Monoclinic Co8Si2VGe from first principles

Co8Si2VGe was modelled from Co4SiGe (Pmc21; itself made from Co2Si by substitution) by replacing 50% of the Ge by V in an ordered pattern.

PBEsol: plane-wave DFT (VASP), gave the structure
PET-OMat-S: machine-learned potential, relaxed for itself

Computing times, on virtual CPUs of a shared server
Method | k-points | One run
PBEsol (VASP) | 8×4×6 | 2.8 min on 12 CPUs
PET-OMat-S | n/a | under 1 s on 1 CPU
One run is the wall time to compute the 12-atom cell from scratch, at fixed geometry with those k-points, plus any analysis of its bands, orbitals and charges, which differs between methods.

The density of states is a broadened average over interpolated bands, and can be 20% or more from the value at the Fermi level itself. The spins were started parallel, and another order may lie lower.

The crystal is monoclinic (Pm). Its primitive cell in fractional coordinates:
a, b, c = 3.689, 7.107, 4.841 Å; α, β, γ = 88.33°, 90°, 90°
Si 0 0.6552 0.1671
Si 0 0.3556 0.6972
Co 0 0.325 0.1708
Co 0.5 0.1875 0.8252
Co 0 0.6797 0.6492
Co 0.5 0.8072 0.3357
Co 0.5 0.4683 0.4558
Co 0 0.0199 0.5622
Co 0.5 0.5275 0.9552
Co 0 0.9811 0.0534
V 0.5 0.8513 0.8202
Ge 0.5 0.1417 0.3081

Property | Method and value
Formation energy (eV/atom) | PBEsol gives −0.380, PET-OMat-S gives −0.303
Spin moment per atom (μB) | PBEsol gives 0.19
Volume per atom (Å³) | PBEsol gives 10.57, PET-OMat-S gives 11.01
Bulk modulus (GPa) | PET-OMat-S gives 208
Density of states within 0.4 eV of E_F (states/eV per atom) | PBEsol gives 0.95

It has no band gap in PBEsol, and the states at the Fermi level are mainly Co d.

At 0 K, PET-OMat-S finds no imaginary vibration in a supercell of 48 atoms. Its PBEsol energy of mixing from Co4SiGe and Co4SiV in the Pmc21 structure is −6 meV/atom.